Relaxed structures: Ir3RhIn4

Films of Ir3RhIn4 with (100) faces were cut to different thicknesses. Each has the bulk's composition, and bare surfaces. Indices refer to the conventional cell of the ordered crystal (I4/mmm). On the cubic axes of the simpler crystal in which Rh and Ir aren't told apart, (100) is of the type {110}. The in-plane lattice was held at the bulk's, and all atoms relaxed.

Ir3RhIn4 (I4/mmm), relaxed in PBEsol:
{"group": "I4/mmm", "cell": {"a": 4.575, "c": 12.592}, "sites": [["In", "8g", 0, 0.5, 0.1239], ["Ir", "2b", 0, 0, 0.5], ["Ir", "4e", 0, 0, 0.2513], ["Rh", "2a", 0, 0, 0]]}

The (100) surface of Ir3RhIn4 (I4/mmm), 4.6 Å film, relaxed in r2SCAN:
16
Lattice="12.6812 0 0 0 4.5879 0 0 0 15.2861" pbc="T T F"
In 1.563 0 6.318
In 4.743 0 6.269
In 7.938 0 6.269
In 11.118 0 6.318
Ir 0 2.294 6.737
Ir 3.126 2.294 6.727
Rh 6.341 2.294 6.66
Ir 9.555 2.294 6.727
Ir 6.341 0 8.549
Rh 0 0 8.627
Ir 3.215 0 8.559
Ir 9.467 0 8.559
In 1.598 2.294 9.017
In 4.778 2.294 8.968
In 7.903 2.294 8.968
In 11.083 2.294 9.017

The (100) surface of Ir3RhIn4 (I4/mmm), 4.6 Å film, relaxed in PBEsol:
16
Lattice="12.592 0 0 0 4.5752 0 0 0 15.2861" pbc="T T F"
In 4.726 0 6.247
In 7.866 0 6.247
In 1.542 0 6.294
In 11.05 0 6.294
Ir 0 2.288 6.741
Rh 6.296 2.288 6.672
Ir 3.103 2.288 6.784
Ir 9.489 2.288 6.784
Ir 3.193 0 8.502
Ir 6.296 0 8.545
Ir 9.399 0 8.502
Rh 0 0 8.614
In 1.57 2.288 9.039
In 4.754 2.288 8.992
In 7.838 2.288 8.992
In 11.022 2.288 9.039

The (100) surface of Ir3RhIn4 (I4/mmm), 6.9 Å film, relaxed in r2SCAN:
24
Lattice="12.6812 0 0 0 4.5879 0 0 0 17.5722" pbc="T T F"
In 1.573 0 6.316
In 11.108 0 6.316
In 4.731 0 6.367
In 7.95 0 6.367
Ir 0 2.294 6.616
Rh 6.341 2.294 6.648
Ir 3.131 2.294 6.652
Ir 9.55 2.294 6.652
Rh 0 0 8.786
Ir 3.159 0 8.786
Ir 6.341 0 8.786
Ir 9.522 0 8.786
In 1.554 2.294 8.786
In 4.756 2.294 8.786
In 7.925 2.294 8.786
In 11.128 2.294 8.786
Ir 3.131 2.294 10.92
Rh 6.341 2.294 10.924
Ir 9.55 2.294 10.92
Ir 0 2.294 10.956
In 4.731 0 11.205
In 7.95 0 11.205
In 1.573 0 11.256
In 11.108 0 11.256

The (100) surface of Ir3RhIn4 (I4/mmm), 6.9 Å film, relaxed in PBEsol:
24
Lattice="12.592 0 0 0 4.5752 0 0 0 17.5722" pbc="T T F"
In 1.563 0 6.328
In 11.029 0 6.328
In 4.702 0 6.371
In 7.89 0 6.371
Ir 0 2.288 6.622
Ir 3.111 2.288 6.657
Rh 6.296 2.288 6.655
Ir 9.481 2.288 6.657
Rh 0 0 8.786
Ir 3.141 0 8.786
Ir 6.296 0 8.786
Ir 9.451 0 8.786
In 1.544 2.288 8.786
In 4.724 2.288 8.786
In 7.868 2.288 8.786
In 11.048 2.288 8.786
Ir 3.111 2.288 10.915
Rh 6.296 2.288 10.917
Ir 9.481 2.288 10.915
Ir 0 2.288 10.95
In 1.563 0 11.245
In 4.702 0 11.201
In 7.89 0 11.201
In 11.029 0 11.245

The (100) surface of Ir3RhIn4 (I4/mmm), 9.1 Å film, relaxed in r2SCAN:
32
Lattice="12.6812 0 0 0 4.5879 0 0 0 19.8583" pbc="T T F"
In 1.553 0 6.291
In 4.699 0 6.318
In 7.982 0 6.318
In 11.128 0 6.291
Rh 6.341 2.294 6.628
Ir 0 2.294 6.67
Ir 3.091 2.294 6.676
Ir 9.59 2.294 6.676
Ir 6.341 0 8.712
Rh 0 0 8.836
Ir 3.155 0 8.794
Ir 9.527 0 8.794
In 4.756 2.294 8.782
In 7.925 2.294 8.782
In 1.555 2.294 8.858
In 11.126 2.294 8.858
In 4.786 0 11
In 7.895 0 11
Rh 6.341 2.294 11.022
In 1.584 0 11.076
In 11.097 0 11.076
Ir 0 2.294 11.147
Ir 3.186 2.294 11.064
Ir 9.495 2.294 11.064
Rh 0 0 13.23
Ir 3.25 0 13.182
Ir 6.341 0 13.188
Ir 9.432 0 13.182
In 1.642 2.294 13.54
In 11.04 2.294 13.54
In 4.788 2.294 13.567
In 7.893 2.294 13.567

The (100) surface of Ir3RhIn4 (I4/mmm), 9.1 Å film, relaxed in PBEsol:
32
Lattice="12.592 0 0 0 4.5752 0 0 0 19.8583" pbc="T T F"
In 1.547 0 6.305
In 4.676 0 6.323
In 7.916 0 6.323
In 11.045 0 6.305
Ir 0 2.288 6.681
Ir 3.078 2.288 6.691
Rh 6.296 2.288 6.653
Ir 9.514 2.288 6.691
Ir 6.296 0 8.711
Rh 0 0 8.815
Ir 3.136 0 8.783
Ir 9.456 0 8.783
In 4.724 2.288 8.802
In 7.868 2.288 8.802
In 1.545 2.288 8.866
In 11.047 2.288 8.866
In 4.751 0 10.992
In 7.842 0 10.992
Rh 6.296 2.288 11.043
In 1.572 0 11.056
In 11.02 0 11.056
Ir 0 2.288 11.147
Ir 3.16 2.288 11.075
Ir 9.432 2.288 11.075
Rh 0 0 13.205
Ir 3.218 0 13.168
Ir 6.296 0 13.178
Ir 9.374 0 13.168
In 1.62 2.288 13.535
In 10.972 2.288 13.535
In 4.749 2.288 13.553
In 7.843 2.288 13.553

The (100) surface of Ir3RhIn4 (I4/mmm), 11.4 Å film, relaxed in r2SCAN:
40
Lattice="12.6812 0 0 0 4.5879 0 0 0 22.1444" pbc="T T F"
In 1.571 0 6.275
In 4.718 0 6.317
In 7.963 0 6.317
In 11.11 0 6.275
Ir 0 2.294 6.64
Ir 3.126 2.294 6.667
Rh 6.341 2.294 6.65
Ir 9.555 2.294 6.667
Rh 0 0 8.814
Ir 3.175 0 8.825
Ir 6.341 0 8.785
Ir 9.506 0 8.825
In 1.566 2.294 8.806
In 4.761 2.294 8.789
In 7.92 2.294 8.789
In 11.115 2.294 8.806
In 1.573 0 11.072
In 4.773 0 11.072
In 7.908 0 11.072
In 11.108 0 11.072
Ir 0 2.294 11.072
Ir 3.174 2.294 11.072
Rh 6.341 2.294 11.072
Ir 9.507 2.294 11.072
Rh 0 0 13.331
Ir 3.175 0 13.319
Ir 9.506 0 13.319
In 1.566 2.294 13.338
In 11.115 2.294 13.338
Ir 6.341 0 13.359
In 4.761 2.294 13.355
In 7.92 2.294 13.355
Ir 0 2.294 15.505
Ir 3.126 2.294 15.478
Rh 6.341 2.294 15.494
Ir 9.555 2.294 15.478
In 4.718 0 15.827
In 7.963 0 15.827
In 1.571 0 15.87
In 11.11 0 15.87

The (100) surface of Ir3RhIn4 (I4/mmm), 11.4 Å film, relaxed in PBEsol:
40
Lattice="12.592 0 0 0 4.5752 0 0 0 22.1444" pbc="T T F"
In 1.563 0 6.296
In 4.692 0 6.327
In 7.901 0 6.327
In 11.029 0 6.296
Ir 0 2.288 6.654
Ir 3.109 2.288 6.681
Rh 6.296 2.288 6.669
Ir 9.483 2.288 6.681
Rh 0 0 8.813
Ir 3.154 0 8.825
Ir 6.296 0 8.785
Ir 9.438 0 8.825
In 1.555 2.288 8.816
In 4.729 2.288 8.803
In 7.863 2.288 8.803
In 11.037 2.288 8.816
In 1.562 0 11.072
In 4.74 0 11.072
In 7.852 0 11.072
In 11.03 0 11.072
Ir 0 2.288 11.072
Ir 3.15 2.288 11.072
Rh 6.296 2.288 11.072
Ir 9.442 2.288 11.072
Rh 0 0 13.332
Ir 3.154 0 13.32
Ir 9.438 0 13.32
In 1.555 2.288 13.329
In 4.729 2.288 13.342
In 7.863 2.288 13.342
In 11.037 2.288 13.329
Ir 6.296 0 13.359
Ir 0 2.288 15.49
Ir 3.109 2.288 15.463
Rh 6.296 2.288 15.476
Ir 9.483 2.288 15.463
In 1.563 0 15.848
In 4.692 0 15.817
In 7.901 0 15.817
In 11.029 0 15.848
